LaScCu2O4 (C2/m)

LaScCu2O4 was derived from LaYCu2O4 (C2/m; itself made from LaCuO2 by substitution) by replacing Y by Sc.

Structure relaxed by PBE in the program VASP. Relaxed separately: the machine-learned potential SevenNet-0.

Computing times, on virtual CPUs of a shared server
Method | k-points | One run
PBE (VASP) | 7×7×4 | 2.5 min on 6 CPUs
SevenNet-0 | n/a | under 1 s on 1 CPU
One run is the wall time to compute the 8-atom cell from scratch, at fixed geometry with those k-points, plus any analysis of its bands, orbitals and charges, which differs between methods.

Monoclinic, C2/m (No. 12), with a = 11.574 Å, b = 3.542 Å, c = 6.198 Å, β = 99.4°
O 4i (0.4110, 0, 0.332), 4i (0.0903, 0, 0.230)
Cu 4i (0.2511, 0, 0.298)
Sc 2c (0, 0, 1/2)
La 2b (0, 1/2, 0)

La has 6 O at 2.40 to 2.45 Å; Sc has 6 O at 2.11 to 2.22 Å.

At 0 K, SevenNet-0 finds no imaginary vibration in a supercell of 64 atoms.

Property | Method and value
Band gap (eV) | PBE gives 2.39
Formation energy (eV/atom) | PBE gives −2.312, SevenNet-0 gives −2.331
Volume per atom (Å³) | PBE gives 15.67, SevenNet-0 gives 15.63
Bulk modulus (GPa) | SevenNet-0 gives 105
Harmonic-mean electron mass (m_e) | PBE gives 0.730

In PBE the valence edge is mainly Cu d.